Tetragonal EuAu2CdGe from first principles

The starting structure is that of SrAu3Ge (P4/nmm), with Sr replaced by Eu, and the Au on one of its sites replaced by Cd.

VASP relaxed the atoms and the lattice in PBE+U, with PBE PAW potentials (Ge_d, Cd, Eu, Au), a 520 eV cutoff, Gaussian smearing of 0.1 eV, U = 6 eV on Eu f and 4×4×2 k-points along the computed cell's own vectors. The spins are collinear and spin–orbit coupling is left out, so no moment has an orbital part. An atom's moment is the part within a sphere round it, so the atoms' moments needn't add up to the cell's. In a test, a search of spin orders like the one below ended with antiparallel spins for three in four known antiferromagnets, and with parallel ones for seven in eight ferromagnets.

Computing times, on virtual CPUs of a shared server
Method | k-points | Work | Runs | Total CPU time
PBE+U (VASP) | 4×4×2 | 1 cell of 20 atoms, relaxed | 13 | 27 h
A total includes any relaxation, mostly from another method's geometry, and further runs for band edges, spin states, other properties or references, whose cells and meshes can differ.

A machine-learned potential finds that the relaxed structure, once disturbed, distorts and gains about 12 meV per atom or more. The PBE+U formation energy is against the pure elements, each relaxed by the same method, and has no fitted corrections. In a test on known compounds, such values lay typically 0.05 eV per atom from measured enthalpies, and over 0.18 in one case of ten. It doesn't show whether the crystal is stable against other compounds.

The crystal is tetragonal (P4/nmm). Its 20-atom cell in JSON:
{"lattice_angstrom": [[6.4571, 0.0, 0.0], [0.0, 6.4571, 0.0], [0.0, 0.0, 11.311]], "species": ["Ge", "Ge", "Ge", "Ge", "Cd", "Cd", "Cd", "Cd", "Eu", "Eu", "Eu", "Eu", "Au", "Au", "Au", "Au", "Au", "Au", "Au", "Au"], "fractional": [[0.5, 0.0, 0.3667], [0.0, 0.5, 0.1333], [0.5, 0.0, 0.8667], [0.0, 0.5, 0.6333], [0.5, 0.0, 0.1004], [0.0, 0.5, 0.3996], [0.5, 0.0, 0.6004], [0.0, 0.5, 0.8996], [0.5, 0.5, 0.0], [0.0, 0.0, 0.0], [0.5, 0.5, 0.5], [0.0, 0.0, 0.5], [0.25, 0.25, 0.25], [0.25, 0.75, 0.25], [0.75, 0.25, 0.25], [0.75, 0.75, 0.25], [0.25, 0.25, 0.75], [0.25, 0.75, 0.75], [0.75, 0.25, 0.75], [0.75, 0.75, 0.75]]}

Spin moments in μB, in the same order of atoms:
PBE+U: 0.00 0.00 0.00 0.00 0.00 0.00 0.00 0.00 6.75 −6.75 −6.75 6.75 0.00 0.00 0.00 0.00 0.00 0.00 0.00 0.00

Net spin moment of the 20-atom cell: PBE+U gives 0.00 μB
Formation energy: PBE+U gives −0.401 eV/atom
Volume: PBE+U gives 23.58 Å³ per atom

In PBE+U the state given has antiparallel spins that cancel, and no gap or one of under 0.1 eV. Its spins started with sizes of 7 μB on Eu. The cell was doubled to hold this order. The crystal was first relaxed from a start with parallel spins, and two other patterns of signs were then tried at that geometry. The lower lay 4 meV per atom of Eu below the first state, so it was relaxed in its turn and is the one given. The first had parallel spins, with a net moment of 28.59 μB for this cell. So small a difference leaves the true order open. The relaxation kept the symmetry of the atoms and their starting spins. Any distortions of under 0.02 Å were then averaged out.